Relaxed structures from a DFT study of Ag on Ti's site in TiO2 (P42/mnm)

They can include metastable forms and reference structures, such as a clean host or a free molecule. Learned potentials proposed many of the starting structures, and made any amorphous part.

A periodic cell (128 O and 64 Ti atoms), relaxed in r2SCAN:
192
Lattice="-9.1927 -9.1927 0 9.1927 -9.1927 0 0 -9.1927 11.8124" pbc="T T T"
O -1.399 -15.187 0
Ti 0 -13.789 0
O -3.198 -12.391 0
O 1.398 -12.391 0
O -5.995 -10.591 0
O -1.398 -10.591 0
O 3.198 -10.591 0
Ti -4.596 -9.193 0
Ti 0 -9.193 0
Ti 4.596 -9.193 0
O -7.794 -7.794 -0.001
O -3.198 -7.794 0
O 1.399 -7.794 0
O 5.994 -7.794 0
O -5.994 -5.995 0
O -1.399 -5.995 0
O 3.198 -5.995 0
Ti -4.596 -4.596 0
Ti 0 -4.596 0
Ti 4.596 -4.596 0
O -3.198 -3.198 0
O 1.399 -3.198 0
O -1.398 -1.399 0
Ti 0 0 0
O -0.9 -17.485 1.477
Ti -2.298 -16.087 1.476
Ti 2.298 -16.087 1.476
O -3.696 -14.689 1.476
O 0.9 -14.689 1.476
O -5.497 -12.889 1.477
O -0.901 -12.889 1.476
O 3.696 -12.889 1.477
Ti -6.895 -11.491 1.477
Ti -2.298 -11.491 1.477
Ti 2.298 -11.491 1.476
Ti 6.894 -11.491 1.477
O -8.292 -10.093 1.477
O -3.696 -10.093 1.476
O 0.901 -10.092 1.477
O 5.497 -10.093 1.476
O -5.497 -8.293 1.476
O -0.9 -8.293 1.477
O 3.696 -8.293 1.476
Ti -2.298 -6.894 1.477
Ti 2.298 -6.895 1.476
O -3.696 -5.496 1.476
O 0.9 -5.497 1.476
O -0.9 -3.697 1.476
Ti 0 -18.385 2.953
O -3.198 -16.986 2.953
O 1.398 -16.987 2.953
O -1.399 -15.188 2.953
O 3.198 -15.188 2.953
Ti -4.596 -13.789 2.953
Ti 0 -13.789 2.953
Ti 4.596 -13.789 2.953
O -7.794 -12.39 2.953
O -3.198 -12.39 2.953
O 1.399 -12.39 2.953
O 5.995 -12.39 2.953
O -5.995 -10.591 2.953
O -1.398 -10.591 2.953
O 3.198 -10.591 2.953
O 7.794 -10.591 2.953
Ti -4.596 -9.193 2.953
Ti 0 -9.193 2.953
Ti 4.596 -9.193 2.953
O -3.198 -7.794 2.953
O 1.398 -7.794 2.953
O -1.399 -5.995 2.953
O 3.198 -5.995 2.953
Ti 0 -4.596 2.953
O 0.9 -19.285 4.43
O -0.9 -17.485 4.43
O 3.696 -17.485 4.43
Ti -2.298 -16.087 4.43
Ti 2.298 -16.087 4.43
O -3.696 -14.689 4.429
O 0.9 -14.689 4.429
O 5.497 -14.689 4.43
O -5.497 -12.889 4.43
O -0.901 -12.889 4.43
O 3.696 -12.889 4.43
O 8.292 -12.889 4.43
Ti -6.895 -11.491 4.43
Ti -2.298 -11.491 4.43
Ti 2.298 -11.491 4.43
Ti 6.894 -11.491 4.43
O -3.696 -10.092 4.43
O 0.901 -10.092 4.429
O 5.497 -10.093 4.43
O -0.9 -8.292 4.43
O 3.696 -8.293 4.43
Ti -2.298 -6.894 4.43
Ti 2.298 -6.895 4.43
O 0.9 -5.497 4.43
O -1.398 -19.784 5.906
Ti 0 -18.385 5.906
O -3.198 -16.987 5.906
O 1.398 -16.987 5.907
O -5.995 -15.188 5.906
O -1.398 -15.188 5.907
O 3.198 -15.187 5.907
Ti -4.596 -13.789 5.906
Ti 0 -13.789 5.906
Ti 4.596 -13.789 5.906
O -7.794 -12.39 5.906
O -3.198 -12.39 5.906
O 1.399 -12.39 5.906
O 5.995 -12.391 5.906
O -5.995 -10.591 5.906
O -1.399 -10.591 5.906
O 3.198 -10.591 5.907
Ti -4.596 -9.193 5.906
Ti 0 -9.193 5.906
Ti 4.596 -9.193 5.906
O -3.198 -7.794 5.906
O 1.399 -7.794 5.906
O -1.398 -5.995 5.907
Ti 0 -4.596 5.906
O -0.9 -22.082 7.383
Ti -2.298 -20.684 7.383
Ti 2.298 -20.683 7.382
O -3.696 -19.285 7.383
O 0.9 -19.285 7.382
O -5.497 -17.485 7.383
O -0.9 -17.485 7.382
O 3.696 -17.485 7.383
Ti -6.894 -16.087 7.383
Ti -2.298 -16.087 7.383
Ti 2.298 -16.087 7.383
Ti 6.894 -16.087 7.383
O -8.292 -14.689 7.382
O -3.696 -14.689 7.383
O 0.901 -14.689 7.383
O 5.497 -14.689 7.383
O -5.497 -12.889 7.383
O -0.901 -12.889 7.383
O 3.696 -12.889 7.383
Ti -2.298 -11.491 7.383
Ti 2.298 -11.491 7.383
O -3.696 -10.092 7.383
O 0.901 -10.092 7.382
O -0.9 -8.292 7.383
Ti 0 -22.982 8.859
O -3.198 -21.583 8.859
O 1.398 -21.583 8.859
O -1.398 -19.784 8.859
O 3.198 -19.784 8.859
Ti -4.596 -18.385 8.859
Ti 0 -18.385 8.859
Ti 4.596 -18.385 8.859
O -7.794 -16.986 8.859
O -3.198 -16.987 8.859
O 1.399 -16.987 8.859
O 5.995 -16.987 8.859
O -5.995 -15.188 8.859
O -1.398 -15.188 8.859
O 3.198 -15.188 8.859
O 7.794 -15.188 8.859
Ti -4.596 -13.789 8.859
Ti 0 -13.789 8.859
Ti 4.596 -13.789 8.859
O -3.198 -12.39 8.859
O 1.398 -12.39 8.859
O -1.399 -10.591 8.859
O 3.198 -10.591 8.86
Ti 0 -9.193 8.859
O 0.9 -23.882 10.336
O -0.9 -22.082 10.336
O 3.696 -22.082 10.336
Ti -2.298 -20.683 10.336
Ti 2.298 -20.683 10.336
O -3.696 -19.285 10.336
O 0.9 -19.285 10.336
O 5.496 -19.285 10.336
O -5.497 -17.485 10.336
O -0.9 -17.485 10.336
O 3.696 -17.485 10.336
O 8.292 -17.485 10.336
Ti -6.894 -16.087 10.336
Ti -2.298 -16.087 10.336
Ti 2.298 -16.087 10.336
Ti 6.894 -16.087 10.336
O -3.696 -14.689 10.336
O 0.901 -14.689 10.336
O 5.497 -14.689 10.335
O -0.901 -12.889 10.336
O 3.696 -12.889 10.336
Ti -2.298 -11.49 10.336
Ti 2.298 -11.491 10.336
O 0.901 -10.093 10.336

A periodic cell (1 Ag, 128 O and 63 Ti atoms, charge -1, atomic moments summing to 1.9 μB), relaxed in r2SCAN:
192
Lattice="-9.1927 -9.1927 0 9.1927 -9.1927 0 0 -9.1927 11.8124" pbc="T T T"
O -1.393 -15.202 0
Ti 0.003 -13.794 0
O -3.198 -12.391 -0.001
O 1.399 -12.395 0
O -6.008 -10.585 -0.001
O -1.398 -10.592 0
O 3.201 -10.592 0
Ti -4.6 -9.189 -0.001
Ti 0 -9.193 0
Ti 4.599 -9.198 0
O -3.201 -7.794 -0.001
O 1.398 -7.795 -0.001
O 6.008 -7.802 0
O -7.732 -7.735 0
O -5.982 -5.982 0
O -1.399 -5.992 -0.001
O 3.198 -5.995 0
Ti -4.596 -4.597 0
Ti -0.003 -4.593 -0.001
Ti 4.596 -4.597 0
O -3.211 -3.212 -0.001
O 1.392 -3.185 -0.001
O -1.461 -1.459 -0.001
Ag 0 0 0
Ti -2.302 -16.084 1.478
Ti 2.303 -16.084 1.483
O -3.702 -14.685 1.477
O 0.899 -14.685 1.484
O -5.491 -12.894 1.478
O -0.902 -12.891 1.471
O 3.695 -12.889 1.479
Ti -6.888 -11.493 1.481
Ti -2.299 -11.492 1.476
Ti 2.3 -11.494 1.478
Ti 6.89 -11.498 1.479
O -3.697 -10.095 1.471
O 0.901 -10.094 1.472
O 5.491 -10.093 1.483
O -5.49 -8.293 1.483
O -0.901 -8.292 1.473
O 3.697 -8.291 1.471
Ti -2.3 -6.893 1.477
Ti 2.299 -6.894 1.476
O -3.695 -5.498 1.479
O 0.902 -5.496 1.471
O -0.899 -3.702 1.483
O -0.958 -17.428 1.638
O -8.237 -10.151 1.638
O -1.398 -10.592 2.949
O 1.398 -7.795 2.948
Ti -0.001 -18.387 2.96
O -3.226 -16.971 2.969
O 1.406 -16.98 2.961
O -1.415 -15.16 2.969
O 3.205 -15.182 2.966
Ti -4.596 -13.79 2.955
Ti -0.007 -13.791 2.954
Ti 4.596 -13.79 2.954
O -7.777 -12.419 2.97
O -3.198 -12.391 2.952
O 1.396 -12.39 2.95
O 5.988 -12.398 2.965
O -5.967 -10.608 2.97
O 3.197 -10.59 2.951
O 7.786 -10.599 2.96
Ti -4.597 -9.199 2.954
Ti 0 -9.193 2.95
Ti 4.598 -9.187 2.953
O -3.197 -7.797 2.95
O -1.396 -5.996 2.95
O 3.198 -5.996 2.952
Ti 0.007 -4.595 2.953
O 3.696 -17.49 4.429
Ti -2.298 -16.087 4.429
Ti 2.298 -16.088 4.429
O -3.699 -14.687 4.435
O 0.896 -14.691 4.429
O 5.497 -14.69 4.429
O -5.494 -12.892 4.435
O -0.896 -12.882 4.433
O 3.696 -12.889 4.43
O 8.296 -12.889 4.429
Ti -6.894 -11.491 4.431
Ti -2.298 -11.491 4.43
Ti 2.299 -11.492 4.425
Ti 6.895 -11.491 4.427
O -3.689 -10.089 4.433
O 0.9 -10.093 4.42
O 5.497 -10.089 4.429
O -0.899 -8.294 4.42
O 3.688 -8.298 4.433
Ti -2.298 -6.895 4.425
Ti 2.298 -6.896 4.43
O 0.896 -5.504 4.433
O 0.905 -19.291 4.459
O -0.906 -17.48 4.458
O -1.401 -19.786 5.909
Ti -0.002 -18.386 5.905
O -3.204 -16.982 5.91
O 1.399 -16.986 5.91
O 5.989 -16.983 5.9
O -5.996 -15.188 5.903
O -1.403 -15.183 5.911
O 3.198 -15.188 5.909
O 7.79 -15.183 5.901
Ti -4.597 -13.789 5.904
Ti 0 -13.79 5.906
Ti 4.597 -13.79 5.907
O -7.79 -12.396 5.911
O -3.198 -12.391 5.903
O 1.403 -12.397 5.9
O 5.995 -12.391 5.909
O -5.989 -10.596 5.912
O -1.399 -10.593 5.902
O 3.203 -10.597 5.901
Ti -4.596 -9.193 5.906
Ti 0.001 -9.193 5.907
Ti 4.596 -9.193 5.906
O 1.4 -7.793 5.902
Ti 0 -4.597 5.906
O -0.896 -22.075 7.379
Ti -2.298 -20.683 7.382
Ti 2.298 -20.684 7.387
O -3.689 -19.281 7.378
O 0.899 -19.286 7.391
O -5.497 -17.49 7.383
O -0.901 -17.486 7.392
O 3.688 -17.49 7.379
Ti -6.895 -16.088 7.384
Ti -2.299 -16.087 7.386
Ti 2.297 -16.088 7.382
Ti 6.894 -16.088 7.38
O -8.297 -14.69 7.383
O -3.696 -14.69 7.382
O 0.896 -14.697 7.378
O 5.493 -14.687 7.377
O -5.498 -12.889 7.382
O -0.896 -12.888 7.383
O 3.699 -12.892 7.377
Ti -2.298 -11.491 7.383
Ti 2.298 -11.492 7.382
O -3.696 -10.089 7.382
O 0.906 -10.099 7.353
O -0.905 -8.288 7.353
O 5.967 -16.971 8.842
O -5.988 -15.181 8.847
O 7.777 -15.161 8.842
O -3.205 -12.398 8.845
O 1.415 -12.42 8.843
O 3.226 -10.608 8.842
Ti -0.007 -22.984 8.858
O -3.198 -21.583 8.859
O 1.396 -21.583 8.861
O -1.398 -19.784 8.863
O 3.197 -19.782 8.861
Ti -4.599 -18.393 8.858
Ti -0.001 -18.386 8.862
Ti 4.597 -18.38 8.858
O -7.786 -16.98 8.852
O -3.198 -16.989 8.861
O 1.397 -16.987 8.863
O -1.397 -15.189 8.861
O 3.198 -15.188 8.859
Ti -4.596 -13.789 8.857
Ti 0.006 -13.788 8.857
Ti 4.596 -13.789 8.857
O -1.407 -10.599 8.851
Ti 0.002 -9.192 8.852
O 8.236 -17.428 10.173
O 0.957 -10.151 10.174
O 0.899 -23.877 10.329
O -0.902 -22.083 10.341
O 3.695 -22.081 10.333
Ti -2.299 -20.685 10.335
Ti 2.299 -20.686 10.335
O -3.698 -19.288 10.341
O 0.9 -19.287 10.339
O 5.49 -19.286 10.329
O -5.492 -17.486 10.329
O -0.901 -17.485 10.339
O 3.697 -17.484 10.341
Ti -6.89 -16.081 10.332
Ti -2.301 -16.086 10.333
Ti 2.299 -16.087 10.335
Ti 6.889 -16.085 10.331
O -3.696 -14.69 10.333
O 0.902 -14.688 10.34
O 5.491 -14.685 10.334
O -0.9 -12.894 10.328
O 3.701 -12.895 10.334
Ti -2.303 -11.495 10.329
Ti 2.301 -11.497 10.333

A periodic cell (1 Ag, 128 O and 63 Ti atoms, charge +1), relaxed in r2SCAN:
192
Lattice="-9.1927 -9.1927 0 9.1927 -9.1927 0 0 -9.1927 11.8124" pbc="T T T"
O -1.394 -15.197 0
Ti 0.012 -13.788 0
O -3.201 -12.394 0
O 1.399 -12.391 0.001
O -6.004 -10.587 0.001
O -1.398 -10.592 0.001
O 3.2 -10.591 0.001
Ag -9.191 -9.193 0.002
Ti -4.592 -9.183 -0.001
Ti 0.001 -9.192 0
Ti 4.594 -9.201 0.001
O -7.79 -7.79 0.001
O -3.198 -7.793 0
O 1.4 -7.793 0
O 6.006 -7.797 0
O -6.009 -6.009 0.001
O -1.398 -5.994 0
O 3.203 -5.99 0.001
Ti -4.593 -4.593 0
Ti -0.01 -4.596 0
Ti 4.597 -4.596 0
O -3.183 -3.183 0
O 1.395 -3.188 0
O -1.401 -1.402 0
O -0.911 -17.474 1.532
Ti -2.323 -16.058 1.472
Ti 2.31 -16.082 1.51
O -3.699 -14.686 1.478
O 0.907 -14.684 1.481
O -5.493 -12.892 1.478
O -0.901 -12.893 1.475
O 3.7 -12.891 1.475
Ti -6.867 -11.514 1.47
Ti -2.297 -11.491 1.475
Ti 2.3 -11.49 1.478
Ti 6.884 -11.499 1.511
O -8.281 -10.104 1.533
O -3.699 -10.094 1.474
O 0.902 -10.092 1.474
O 5.493 -10.097 1.481
O -5.49 -8.287 1.481
O -0.899 -8.292 1.474
O 3.701 -8.29 1.475
Ti -2.296 -6.894 1.479
Ti 2.298 -6.893 1.473
O -3.696 -5.493 1.474
O 0.903 -5.492 1.475
O -0.904 -3.701 1.481
O -3.201 -12.393 2.95
O -1.398 -10.591 2.949
Ti 0.002 -9.192 2.941
O 1.4 -7.793 2.949
Ti -0.003 -18.385 3.011
O -3.191 -16.992 2.952
O 1.402 -16.984 2.966
O -1.392 -15.193 2.952
O 3.2 -15.187 2.961
Ti -4.598 -13.788 2.973
Ti 0.003 -13.789 2.953
Ti 4.597 -13.79 2.95
O -7.799 -12.383 2.952
O 1.401 -12.39 2.953
O 5.996 -12.39 2.96
O -6 -10.585 2.952
O 3.199 -10.592 2.953
O 7.793 -10.594 2.967
Ti -4.594 -9.192 2.954
Ti 4.597 -9.192 2.954
O -3.197 -7.792 2.952
O -1.398 -5.995 2.953
O 3.201 -5.991 2.95
Ti 0.001 -4.595 2.952
O 0.898 -19.282 4.45
O -0.898 -17.487 4.449
O 3.697 -17.484 4.432
Ti -2.3 -16.084 4.431
O -3.696 -14.689 4.43
O 0.903 -14.689 4.432
O 5.497 -14.686 4.428
O -5.497 -12.888 4.43
O -0.902 -12.89 4.429
O 3.7 -12.89 4.428
O 8.292 -12.889 4.433
Ti -6.893 -11.491 4.43
Ti -2.299 -11.493 4.42
Ti 2.301 -11.492 4.429
O -3.697 -10.094 4.428
O 0.904 -10.094 4.419
O 5.498 -10.094 4.433
O -0.9 -8.29 4.419
O 3.698 -8.29 4.428
Ti -2.299 -6.892 4.429
Ti 2.299 -6.892 4.419
O 0.903 -5.494 4.428
Ti 2.297 -16.09 4.454
Ti 6.899 -11.488 4.455
O -1.396 -19.782 5.918
Ti 0 -18.385 5.948
O -3.197 -16.985 5.906
O 1.398 -16.988 5.917
O -5.992 -15.184 5.9
O -1.399 -15.188 5.907
O 3.202 -15.185 5.913
Ti -4.596 -13.788 5.915
Ti 0.001 -13.789 5.906
Ti 4.598 -13.788 5.897
O -7.793 -12.389 5.906
O -3.2 -12.392 5.901
O 1.4 -12.389 5.906
O 5.994 -12.392 5.913
O -5.995 -10.592 5.907
O -1.397 -10.589 5.896
O 3.199 -10.592 5.907
Ti -4.596 -9.192 5.907
Ti 0.001 -9.192 5.866
Ti 4.597 -9.192 5.906
O -3.196 -7.792 5.906
O 1.398 -7.795 5.896
O -1.398 -5.995 5.907
Ti 0.001 -4.596 5.906
O -0.901 -22.083 7.385
Ti -2.298 -20.685 7.394
Ti 2.301 -20.685 7.384
O -3.697 -19.286 7.385
O 0.902 -19.287 7.394
O -5.496 -17.483 7.38
O -0.902 -17.483 7.394
O 3.699 -17.483 7.385
Ti -6.897 -16.088 7.357
Ti -2.3 -16.084 7.384
Ti 2.3 -16.085 7.393
Ti 6.895 -16.086 7.384
O -8.291 -14.688 7.381
O -3.698 -14.687 7.385
O 0.904 -14.687 7.384
O 5.499 -14.689 7.383
O -5.495 -12.891 7.385
O -0.901 -12.888 7.38
O 3.698 -12.888 7.383
Ti -2.294 -11.486 7.36
Ti 2.301 -11.493 7.382
O -3.696 -10.093 7.38
O 0.899 -10.09 7.364
O -0.897 -8.295 7.364
O -7.791 -16.983 8.846
Ti 4.599 -13.789 8.839
O -1.401 -10.593 8.847
Ti 0.007 -9.189 8.802
Ti 0 -22.982 8.86
O -3.2 -21.586 8.863
O 1.4 -21.582 8.861
O -1.398 -19.784 8.865
O 3.198 -19.785 8.861
Ti -4.596 -18.384 8.858
Ti 0 -18.385 8.872
Ti 4.596 -18.385 8.859
O -3.197 -16.984 8.86
O 1.4 -16.985 8.864
O 6.001 -16.992 8.861
O -5.994 -15.187 8.853
O -1.399 -15.187 8.86
O 3.203 -15.184 8.863
O 7.801 -15.194 8.861
Ti -4.594 -13.787 8.862
Ti -0.001 -13.788 8.86
O -3.199 -12.39 8.852
O 1.394 -12.383 8.861
O 3.192 -10.585 8.861
O 0.906 -23.876 10.332
O -0.902 -22.085 10.338
O 3.699 -22.083 10.339
Ti -2.296 -20.684 10.34
Ti 2.298 -20.683 10.334
O -3.7 -19.287 10.338
O 0.901 -19.285 10.339
O 5.492 -19.289 10.332
O -5.491 -17.48 10.331
O -0.9 -17.485 10.339
O 3.701 -17.483 10.338
O 8.283 -17.474 10.281
Ti -6.88 -16.075 10.303
Ti -2.297 -16.086 10.335
Ti 2.298 -16.086 10.339
Ti 6.868 -16.063 10.343
O -3.697 -14.686 10.338
O 0.903 -14.684 10.338
O 5.494 -14.685 10.335
O -0.905 -12.893 10.332
O 3.701 -12.891 10.335
Ti -2.307 -11.494 10.301
Ti 2.325 -11.517 10.342
O 0.911 -10.103 10.281

A periodic cell (1 Ag, 128 O and 63 Ti atoms, charge -2, atomic moments summing to 1 μB), relaxed in r2SCAN:
192
Lattice="-9.1927 -9.1927 0 9.1927 -9.1927 0 0 -9.1927 11.8124" pbc="T T T"
O 3.224 -15.159 0
O -3.198 -12.389 -0.001
O 1.399 -12.394 -0.001
O 7.706 -10.676 -0.001
O -6.006 -10.581 0.005
O -1.398 -10.591 0
O 3.201 -10.593 -0.001
Ti -4.6 -9.184 0.003
Ti 0 -9.193 0
O -3.201 -7.793 0.001
O 1.398 -7.794 0
O -7.706 -7.709 0.001
O -1.4 -5.991 0.001
O 3.197 -5.996 0
Ti -4.597 -4.596 0
Ti -0.004 -4.596 0.002
Ti 4.596 -4.596 0
O -3.225 -3.226 0
O 1.389 -3.186 0.005
Ag 0 0 0
Ti -2.279 -16.105 1.472
Ti 2.301 -16.082 1.469
O -3.694 -14.692 1.476
O 0.9 -14.679 1.483
O -5.478 -12.908 1.486
O -0.903 -12.891 1.47
O 3.692 -12.885 1.482
Ti -6.889 -11.495 1.483
Ti -2.299 -11.492 1.477
Ti 2.299 -11.493 1.477
Ti 6.893 -11.497 1.465
O -3.691 -10.093 1.469
O 0.9 -10.093 1.472
O 5.485 -10.094 1.482
O -5.491 -8.299 1.491
O -0.901 -8.292 1.473
O 3.698 -8.291 1.47
Ti -2.302 -6.891 1.485
Ti 2.301 -6.896 1.478
O -3.695 -5.498 1.483
O 0.901 -5.502 1.469
O -0.893 -3.701 1.49
O -0.945 -17.439 1.627
O -8.175 -10.211 1.766
Ti 0.021 -18.408 2.946
Ti -4.585 -13.801 2.948
O 1.394 -12.388 2.95
O -1.397 -10.593 2.948
O 3.194 -10.587 2.95
O 1.4 -7.796 2.948
O -3.221 -16.975 2.97
O 1.407 -16.973 2.962
O -1.412 -15.164 2.97
O 3.208 -15.176 2.972
Ti -0.008 -13.793 2.956
Ti 4.595 -13.787 2.958
O -7.745 -12.466 2.999
O -3.193 -12.391 2.955
O 5.984 -12.401 2.971
O -5.919 -10.64 2.998
O 7.78 -10.599 2.962
Ti -4.604 -9.216 2.958
Ti -0.002 -9.191 2.957
Ti 4.602 -9.186 2.954
O -3.198 -7.795 2.95
O -1.397 -5.995 2.95
O 3.198 -6 2.956
Ti 0.021 -4.592 2.958
O 3.693 -17.495 4.428
Ti -2.287 -16.099 4.432
Ti 2.301 -16.087 4.42
O -3.69 -14.695 4.438
O 0.897 -14.687 4.429
O 5.493 -14.687 4.432
O -5.48 -12.904 4.443
O -0.896 -12.883 4.433
O 3.689 -12.882 4.429
O 8.301 -12.885 4.428
Ti -6.886 -11.502 4.44
Ti -2.296 -11.489 4.437
Ti 2.297 -11.49 4.427
Ti 6.893 -11.493 4.418
O -3.675 -10.082 4.441
O 0.9 -10.093 4.414
O 5.493 -10.09 4.43
O -0.903 -8.289 4.416
O 3.69 -8.297 4.433
Ti -2.304 -6.893 4.423
Ti 2.297 -6.898 4.439
O 0.889 -5.518 4.441
O 0.916 -19.301 4.486
O -0.902 -17.482 4.469
O -1.404 -19.781 5.908
Ti -0.001 -18.384 5.9
O -3.202 -16.988 5.913
O 1.395 -16.981 5.909
O 5.977 -16.975 5.894
O -5.993 -15.19 5.904
O -1.398 -15.184 5.914
O 3.194 -15.186 5.909
O 7.781 -15.17 5.895
Ti -4.591 -13.794 5.9
Ti 0 -13.789 5.906
Ti 4.591 -13.784 5.913
O -7.782 -12.408 5.917
O -3.195 -12.392 5.903
O 1.397 -12.394 5.898
O 5.993 -12.388 5.908
O -5.978 -10.603 5.919
O -1.396 -10.597 5.903
O 3.201 -10.59 5.899
Ti -4.597 -9.193 5.906
Ti 0 -9.194 5.912
Ti 4.596 -9.193 5.906
O 1.404 -7.797 5.904
Ti 0 -4.596 5.906
O 0.901 -10.095 7.343
O -0.917 -8.277 7.326
O -0.89 -22.06 7.371
Ti -2.298 -20.68 7.373
Ti 2.303 -20.685 7.389
O -3.691 -19.281 7.379
O 0.903 -19.289 7.396
O -5.494 -17.487 7.382
O -0.901 -17.485 7.398
O 3.674 -17.496 7.371
Ti -6.894 -16.085 7.394
Ti -2.298 -16.088 7.385
Ti 2.296 -16.089 7.375
Ti 6.886 -16.076 7.372
O -8.302 -14.693 7.384
O -3.69 -14.696 7.383
O 0.896 -14.695 7.379
O 5.479 -14.674 7.369
O -5.494 -12.891 7.38
O -0.897 -12.891 7.383
O 3.689 -12.883 7.374
Ti -2.301 -11.491 7.392
Ti 2.286 -11.479 7.38
O -3.693 -10.083 7.383
O -7.781 -16.979 8.85
O 5.918 -16.938 8.814
O -5.985 -15.177 8.841
O 7.744 -15.112 8.813
O -3.209 -12.402 8.84
O 1.411 -12.414 8.842
O -1.408 -10.605 8.85
O 3.22 -10.603 8.842
Ti -0.022 -22.986 8.854
O -3.199 -21.578 8.856
O 1.396 -21.583 8.861
O -1.401 -19.782 8.864
O 3.197 -19.782 8.862
Ti -4.603 -18.392 8.858
Ti 0.001 -18.387 8.855
Ti 4.603 -18.362 8.854
O -3.195 -16.991 8.862
O 1.396 -16.985 8.864
O -1.394 -15.19 8.862
O 3.193 -15.187 8.857
Ti -4.596 -13.79 8.854
Ti 0.007 -13.785 8.856
Ti 4.584 -13.777 8.864
Ti -0.021 -9.17 8.866
O 8.175 -17.367 10.046
O 0.945 -10.139 10.185
O 0.892 -23.877 10.322
O -0.901 -22.076 10.343
O 3.694 -22.08 10.329
Ti -2.302 -20.682 10.333
Ti 2.301 -20.687 10.327
O -3.699 -19.287 10.342
O 0.9 -19.286 10.339
O 5.49 -19.279 10.321
O -5.486 -17.484 10.33
O -0.901 -17.485 10.34
O 3.69 -17.485 10.343
Ti -6.894 -16.081 10.347
Ti -2.3 -16.085 10.335
Ti 2.298 -16.086 10.335
Ti 6.888 -16.083 10.329
O -3.693 -14.693 10.33
O 0.902 -14.687 10.342
O 5.477 -14.67 10.327
O -0.901 -12.899 10.329
O 3.693 -12.886 10.336
Ti -2.301 -11.496 10.343
Ti 2.279 -11.473 10.34
O -1.389 -24.392 11.807
Ti 0.004 -22.982 11.811
Ti 4.599 -18.394 11.809
O 6.006 -16.997 11.806
